Rb2EuBe2F8 (R-3m)

The starting structure is that of K2SrBe2F8 (R-3m), with Sr replaced by Eu, and K replaced by Rb.

VASP relaxed the atoms and the lattice in PBE+U, with PBE PAW potentials (Be, F, Rb_sv, Eu), a 520 eV cutoff, Gaussian smearing of 0.05 eV, U = 6 eV on Eu f and 5×5×5 k-points along the computed cell's own vectors. The spins are collinear and spin–orbit coupling is left out, so no moment has an orbital part. An atom's moment is the part within a sphere round it, so the atoms' moments needn't add up to the cell's. In a test, a search of spin orders like the one below ended with antiparallel spins for three in four known antiferromagnets, and with parallel ones for seven in eight ferromagnets.

Computing times, on virtual CPUs of a shared Intel Xeon server
Method | k-points | Work | Runs | Total CPU time
PBE+U (VASP) | 5×5×5 | 1 cell of 13 atoms, relaxed | 6 | 6.7 h
A total includes any relaxation, mostly from another method's geometry, and further runs for band edges, spin states, other properties or references, whose cells and meshes can differ.

A machine-learned potential finds that the relaxed structure, once disturbed, distorts and gains about 10 meV per atom or more. The PBE+U formation energy is against the pure elements, each relaxed by the same method. It includes the fitted corrections of Wang et al. (2021) that the Materials Project uses: −0.462 eV for each F. In a test on known compounds, such values lay typically 0.05 eV per atom from measured enthalpies, and over 0.18 in one case of ten. It doesn't show whether the crystal is stable against other compounds.

The crystal is trigonal (R-3m). Its 13-atom cell in fractional coordinates:
a, b, c = 5.599, 5.599, 7.93 Å; α, β, γ = 110.67°, 90°, 120°
Be 0.3974 0.7948 0.1922
Be 0.6026 0.2052 0.8078
F 0.7291 0.9963 0.2634
F 0.2671 0.9963 0.2634
F 0.2671 0.5343 0.2634
F 0.6736 0.3473 0.021
F 0.3263 0.6527 0.979
F 0.7329 0.0037 0.7366
F 0.7329 0.4657 0.7366
F 0.2709 0.0037 0.7366
Rb 0.7974 0.5948 0.3922
Rb 0.2026 0.4052 0.6078
Eu 0 0 0

Spin moments in μB, in the same order of atoms:
PBE+U: 0.00 0.00 0.00 0.00 0.00 0.00 0.00 0.00 0.00 0.00 0.00 0.00 6.74

Property | Method and value
Net spin moment of the 13-atom cell | PBE+U gives 7.00 μB
Formation energy | PBE+U gives −3.572 eV/atom
Volume | PBE+U gives 15.12 Å³ per atom

In PBE+U the state given has parallel spins, and a gap at the computed k-points. Its spins started with sizes of 7 μB on Eu. The crystal was first relaxed from a start with parallel spins, and two other patterns of signs were then tried at that geometry. The first state is the one given. The nearest other had antiparallel spins that cancel, and lay within 1 meV per atom of Eu of it, above or below. So small a difference leaves the true order open. The relaxation kept the symmetry of the atoms and their starting spins. Any distortions of under 0.02 Å were then averaged out.